Relaxed structures: W3MoSi8

Films of W3MoSi8 with (010) faces were cut to different thicknesses. Each has the bulk's composition, and bare surfaces. Indices refer to the conventional cell of the ordered crystal (Cmmm). On the tetragonal axes of the simpler crystal in which Mo and W aren't told apart, (010) is of the type {001}. The in-plane lattice was held at the bulk's, and all atoms relaxed.

The (010) surface of W3MoSi8 (Cmmm), 3.9 Å film, relaxed in PBE (GPAW):
12
Lattice="9.1347 0 0 0 4.5651 0 0 0 15.6065" pbc="T T F"
Si 2.287 0 6.564
Si 6.847 0 6.564
Si 0 2.283 6.57
Si 4.567 2.283 6.555
Mo 0 0 7.803
W 4.567 0 7.803
W 2.289 2.283 7.803
W 6.846 2.283 7.803
Si 2.287 0 9.043
Si 6.847 0 9.043
Si 0 2.283 9.037
Si 4.567 2.283 9.052

The (010) surface of W3MoSi8 (Cmmm), 7.9 Å film, relaxed in PBE (GPAW):
24
Lattice="9.1347 0 0 0 4.5651 0 0 0 19.5411" pbc="T T F"
Si 2.279 0 6.586
Si 6.856 0 6.586
Si 0 2.283 6.606
Si 4.567 2.283 6.577
Mo 0 0 7.847
W 4.567 0 7.84
W 2.283 2.283 7.832
W 6.852 2.283 7.832
Si 2.279 0 9.132
Si 6.856 0 9.132
Si 0 2.283 9.138
Si 4.567 2.283 9.135
Si 0 0 10.403
Si 4.567 0 10.406
Si 2.279 2.283 10.409
Si 6.856 2.283 10.409
W 2.283 0 11.709
W 6.852 0 11.709
Mo 0 2.283 11.694
W 4.567 2.283 11.701
Si 0 0 12.935
Si 4.567 0 12.965
Si 2.279 2.283 12.955
Si 6.856 2.283 12.955

The (010) surface of W3MoSi8 (Cmmm), 11.8 Å film, relaxed in PBE (GPAW):
36
Lattice="9.1347 0 0 0 4.5651 0 0 0 23.4756" pbc="T T F"
Si 2.281 0 6.572
Si 6.854 0 6.572
Si 0 2.283 6.59
Si 4.567 2.283 6.566
Mo 0 0 7.834
W 4.567 0 7.829
W 2.28 2.283 7.821
W 6.855 2.283 7.821
Si 2.278 0 9.108
Si 6.856 0 9.108
Si 0 2.283 9.114
Si 4.567 2.283 9.11
Si 0 0 10.42
Si 4.567 0 10.415
Si 2.28 2.283 10.419
Si 6.854 2.283 10.419
W 2.281 0 11.738
W 6.853 0 11.738
Mo 0 2.283 11.738
W 4.567 2.283 11.738
Si 0 0 13.055
Si 4.567 0 13.06
Si 2.28 2.283 13.056
Si 6.854 2.283 13.056
Si 2.278 0 14.367
Si 6.856 0 14.367
Si 0 2.283 14.361
Si 4.567 2.283 14.366
Mo 0 0 15.642
W 4.567 0 15.647
W 2.28 2.283 15.654
W 6.855 2.283 15.654
Si 2.281 0 16.904
Si 6.854 0 16.904
Si 0 2.283 16.886
Si 4.567 2.283 16.91
